AgCuGa2SeSTe2 (P1)

AgCuGa2SeSTe2 was built from AgCuGa2Se2Te2 (C2) by replacing 50% of the Se by S in an ordered pattern.

How was it computed?
We optimised the atoms and lattice with plane-wave HSE06 in our DFT code. We then ran optB88-vdW+U (VASP; U = 7 eV on Cu d) on the result. For comparison we relaxed it with r2SCAN (our DFT code).

Computing times, on virtual CPUs of a shared AMD EPYC server
Method | k-points | One run
HSE06 (our DFT code) | 4×4×4 | 2.7 min on 2 CPUs
r2SCAN (our DFT code) | 5×5×6 | 2.4 min on 2 CPUs
optB88-vdW+U (VASP) | 5×5×6 | not given
MS2 (GPAW) | 5×5×6 | not given
HISS (our DFT code) | 3×3×3 | 2.9 min on 1 CPU
One run is the wall time to compute the 8-atom cell from scratch, at fixed geometry with those k-points, plus any analysis of its bands, orbitals and charges, which differs between methods. Semilocal runs correct the energies, forces and stresses of HSE06 (our DFT code) and HISS (our DFT code) for a coarse k-mesh, and a single run's time leaves them out.

Spin-orbit coupling is left out of the properties listed below, though the crystal holds Te. The formation energy's elemental references include the S8 molecule.

Where are the atoms?
The crystal is triclinic (P1). Its primitive cell in JSON:
{"lattice_angstrom": [[4.2058, -5.7317, 0.0092], [4.1832, 5.7154, 0.063], [-4.12, 0.0273, 4.2012]], "species": ["Cu", "Ga", "Ga", "S", "Se", "Ag", "Te", "Te"], "fractional": [[0.2091, 0.7619, 0.5043], [0.5086, 0.5074, 0.0121], [0.7402, 0.2733, 0.5008], [0.8418, 0.5985, 0.4569], [0.3973, 0.1541, 0.5398], [0.0048, 0.9822, 0.9773], [0.6045, 0.8832, 0.9924], [0.1261, 0.4071, 0.0164]]}

What does the calculation predict?
Property | Method and value
Band gap (eV) | HSE06 gives 1.29, r2SCAN gives 0.68, optB88-vdW+U gives 0.49
Formation energy (eV/atom) | HSE06 gives −0.491, r2SCAN gives −0.441
Volume per atom (Å³) | HSE06 gives 25.43, r2SCAN gives 25.11
Harmonic-mean electron mass (m_e) | r2SCAN gives 0.097, optB88-vdW+U gives 0.073

In HSE06 the gap is direct. The hybrid HISS in our DFT code disagrees on the band gap, giving 1.79 eV.

What is known of its stability?
At 0 K, HSE06 finds no imaginary vibration at the zone centre.